Crystal record: FeCoN (Pmn21)

The starting structure is that of Co2C (Pnnm), with C replaced by N and half of the Co replaced by Fe in one ordered arrangement.

We optimised the atoms and lattice with plane-wave PBE in GPAW, keeping the symmetry. For comparison we relaxed it with the machine-learned potential PET-OMat-S.

Computing times, on virtual CPUs of a shared server
Method | k-points | One run
PBE (GPAW) | 13×8×8 | 3.4 min on 8 CPUs
PET-OMat-S | n/a | under 1 s on 1 CPU
One run is the wall time to compute the 6-atom cell from scratch, at fixed geometry with those k-points, plus any analysis of its bands, orbitals and charges, which differs between methods.

The density of states is a broadened average over interpolated bands, and can be 20% or more from the value at the Fermi level itself. Bulk FeCoN was computed with parallel spins. At its relaxed geometry under PBE, the lower of two antiparallel starts ends within 15 meV per magnetic atom, so the true order is left open.

The crystal is orthorhombic (Pmn21). Its primitive cell in fractional coordinates:
a, b, c = 2.808, 4.337, 4.634 Å; α, β, γ = 90°, 90°, 90°
N 0 0.7447 0.0016
N 0.5 0.2553 0.5016
Fe 0 0.0113 0.3244
Fe 0.5 0.9887 0.8244
Co 0 0.4888 0.674
Co 0.5 0.5112 0.174

At 0 K, PET-OMat-S finds no imaginary vibration in a supercell of 48 atoms. In PBE it is unstable against its elements.

Property | PBE | PET-OMat-S
Formation energy (eV/atom) | 0.082 | −0.024
Spin moment per atom (μB) | 0.41 | n/a
Volume per atom (Å³) | 9.41 | 9.14
Bulk modulus (GPa) | n/a | 225
Density of states at E_F (states/eV per atom) | 0.98 | n/a

It has no band gap in PBE, and the states at the Fermi level are mainly Co d and Fe d.